Crystal record: Sn2Sb2Te2S3 (Cm)

Sn2Sb2Te2S3 was modelled from Sn2Sb2Te5 (Cm; itself made from Ge2Sb2Te5 by substitution) by replacing 60% of the Te by S in an ordered pattern.

Structure relaxed by r2SCAN in the program VASP. Also run on that structure: the hybrid HSE06 (VASP). Relaxed separately: PBEsol (VASP) and the machine-learned potential SevenNet-0.

Computing times, on virtual CPUs of a shared Intel Xeon server
Method | k-points | One run
r2SCAN (VASP) | 5×5×4 | not given
r2SCAN (GPAW) | 5×5×4 | 19 min on 8 CPUs
PBEsol (VASP) | 5×5×4 | not given
LAK (VASP) | 5×5×4 | not given
HSE06 (VASP) | 3×3×2 | not given
SevenNet-0 | n/a | under 1 s on 1 CPU
One run is the wall time to compute the 9-atom cell from scratch, at fixed geometry with those k-points, plus any analysis of its bands, orbitals and charges, which differs between methods.

A machine-learned potential finds that this structure, once disturbed, distorts and gains at least 9 meV per atom. Spin-orbit coupling is left out of the properties listed below, though the crystal holds Sb and Te. The formation energy's elemental references include the S8 molecule.

The crystal is monoclinic (Cm). Its primitive cell in extended XYZ format, in Å:
9
Lattice="-6.983 -2.9231 -0.0067 -6.983 2.9231 -0.0067 6.9667 0 -6.7629" pbc="T T T"
Sn 0.019 0 -6.639
Sn -4.317 0 -5.538
Sb -7.963 0 -4.176
Sb 1.624 0 -2.852
S -5.811 0 -2.92
S -6.881 0 -6.521
S 2.459 0 -5.172
Te -9.87 0 -1.46
Te -1.475 0 -4.017

Sn has 4 S at 2.75 to 3.25 and 2 Te at 3.02 to 3.32 Å.

Property | r2SCAN | HSE06 | PBEsol | SevenNet-0
Band gap (eV) | 0.27 | 0.38 | 0.07 | n/a
Formation energy (eV/atom) | −0.219 | n/a | −0.224 | −0.227
Volume per atom (Å³) | 30.71 | n/a | 28.45 | 33.41

At 0 K, SevenNet-0 finds it unstable, with imaginary vibration at the zone centre (down to 101i cm⁻¹).